Relaxed structures: Ag2Al

Films of Ag2Al with (100) faces were cut to different thicknesses. Each has the bulk's composition, and bare surfaces. Indices refer to the conventional cell of the ordered crystal (C2/m). On the hexagonal axes of the simpler crystal in which Al and Ag aren't told apart, (100) is of the type {10-12}. The in-plane lattice was held at the bulk's, and all atoms relaxed.

Ag2Al (C2/m), relaxed in r2SCAN (VASP):
{"group": "C2/m", "cell": {"a": 10.461, "b": 2.911, "c": 6.807, "beta": 106.57}, "sites": [["Ag", "4i", 0.0331, 0, 0.3157], ["Ag", "4i", 0.141, 0.5, 0.0326], ["Al", "4i", 0.1934, 0.5, 0.6451]]}

Ag2Al (C2/m), relaxed in PBEsol (VASP):
{"group": "C2/m", "cell": {"a": 10.342, "b": 2.911, "c": 6.75, "beta": 106.99}, "sites": [["Ag", "4i", 0.0363, 0, 0.3163], ["Ag", "4i", 0.1407, 0.5, 0.0318], ["Al", "4i", 0.1902, 0.5, 0.6479]]}

The (100) surface of Ag2Al (C2/m), 4.9 Å film, relaxed in r2SCAN (VASP):
6
Lattice="2.9096 0 0 0 6.8061 0 0 0 17.2286" pbc="T T F"
Ag 0 2.184 6.878
Ag 1.455 6.735 7.579
Al 1.455 4.14 7.673
Al 0 1.143 9.556
Ag 0 5.354 9.649
Ag 1.455 3.099 10.351

The (100) surface of Ag2Al (C2/m), 4.9 Å film, relaxed in PBEsol (VASP):
6
Lattice="2.9113 0 0 0 6.7473 0 0 0 17.2286" pbc="T T F"
Ag 0 2.133 6.857
Ag 1.456 6.643 7.572
Al 1.456 4.05 7.747
Al 0 1.187 9.481
Ag 0 5.341 9.656
Ag 1.456 3.105 10.371

The (100) surface of Ag2Al (C2/m), 9.9 Å film, relaxed in r2SCAN (VASP):
12
Lattice="2.9096 0 0 0 6.8061 0 0 0 22.173" pbc="T T F"
Ag 0 2.118 6.69
Ag 1.455 6.621 7.452
Al 1.455 3.911 7.976
Al 0 1.459 9.289
Ag 0 5.526 9.655
Ag 1.455 3.272 10.703
Ag 1.455 0.487 11.47
Ag 0 5.04 12.517
Al 0 2.3 12.884
Al 1.455 6.655 14.197
Ag 1.455 3.945 14.721
Ag 0 1.642 15.483

The (100) surface of Ag2Al (C2/m), 9.9 Å film, relaxed in PBEsol (VASP):
12
Lattice="2.9113 0 0 0 6.7473 0 0 0 22.173" pbc="T T F"
Ag 0 2.152 6.765
Ag 1.456 6.633 7.521
Al 1.456 3.974 7.943
Al 0 1.436 9.345
Ag 0 5.489 9.68
Ag 1.456 3.257 10.667
Ag 1.456 0.471 11.506
Ag 0 4.985 12.493
Al 0 2.291 12.828
Al 1.456 6.501 14.23
Ag 1.456 3.842 14.652
Ag 0 1.575 15.408

The (100) surface of Ag2Al (C2/m), 14.8 Å film, relaxed in r2SCAN (VASP):
18
Lattice="2.9096 0 0 0 6.8061 0 0 0 27.1174" pbc="T T F"
Ag 0 2.114 6.665
Ag 1.455 6.602 7.436
Al 1.455 3.858 8.023
Al 0 1.465 9.251
Ag 0 5.524 9.634
Ag 1.455 3.273 10.742
Ag 1.455 0.516 11.418
Ag 0 5.091 12.488
Al 0 2.264 12.964
Al 1.455 6.779 14.153
Ag 1.455 3.952 14.63
Ag 0 1.721 15.7
Ag 0 5.769 16.376
Ag 1.455 3.519 17.483
Al 1.455 0.772 17.866
Al 0 5.184 19.094
Ag 0 2.441 19.682
Ag 1.455 0.123 20.452

The (100) surface of Ag2Al (C2/m), 14.8 Å film, relaxed in PBEsol (VASP):
18
Lattice="2.9113 0 0 0 6.7473 0 0 0 27.1174" pbc="T T F"
Ag 0 2.162 6.78
Ag 1.456 6.626 7.535
Al 1.456 3.945 8.029
Al 0 1.463 9.343
Ag 0 5.509 9.695
Ag 1.456 3.272 10.729
Ag 1.456 0.519 11.481
Ag 0 5.044 12.496
Al 0 2.284 12.938
Al 1.456 6.681 14.18
Ag 1.456 3.921 14.621
Ag 0 1.698 15.637
Ag 0 5.693 16.388
Ag 1.456 3.455 17.422
Al 1.456 0.755 17.775
Al 0 5.02 19.088
Ag 0 2.338 19.582
Ag 1.456 0.055 20.337

The (100) surface of Ag2Al (C2/m), 19.8 Å film, relaxed in r2SCAN (VASP):
24
Lattice="2.9096 0 0 0 6.8061 0 0 0 32.0618" pbc="T T F"
Ag 0 2.119 6.574
Ag 1.455 6.61 7.369
Al 1.455 3.849 7.963
Al 0 1.476 9.17
Ag 0 5.523 9.568
Ag 1.455 3.265 10.685
Ag 1.455 0.522 11.367
Ag 0 5.082 12.434
Al 0 2.254 12.959
Al 1.455 6.783 14.101
Ag 1.455 3.953 14.603
Ag 0 1.719 15.727
Ag 0 5.8 16.335
Ag 1.455 3.567 17.459
Al 1.455 0.736 17.96
Al 0 5.265 19.102
Ag 0 2.438 19.628
Ag 1.455 0.191 20.695
Ag 1.455 4.255 21.377
Ag 0 1.996 22.494
Al 0 6.043 22.892
Al 1.455 3.671 24.099
Ag 1.455 0.909 24.692
Ag 0 5.4 25.488

The (100) surface of Ag2Al (C2/m), 19.8 Å film, relaxed in PBEsol (VASP):
24
Lattice="2.9113 0 0 0 6.7473 0 0 0 32.0618" pbc="T T F"
Ag 0 2.167 6.759
Ag 1.456 6.632 7.53
Al 1.456 3.944 8.018
Al 0 1.474 9.323
Ag 0 5.51 9.686
Ag 1.456 3.268 10.725
Ag 1.456 0.531 11.481
Ag 0 5.044 12.488
Al 0 2.281 12.975
Al 1.456 6.703 14.173
Ag 1.456 3.929 14.627
Ag 0 1.715 15.701
Ag 0 5.74 16.361
Ag 1.456 3.525 17.435
Al 1.456 0.752 17.889
Al 0 5.173 19.087
Ag 0 2.411 19.574
Ag 1.456 0.176 20.581
Ag 1.456 4.187 21.337
Ag 0 1.944 22.376
Al 0 5.98 22.739
Al 1.456 3.51 24.044
Ag 1.456 0.822 24.532
Ag 0 5.287 25.303
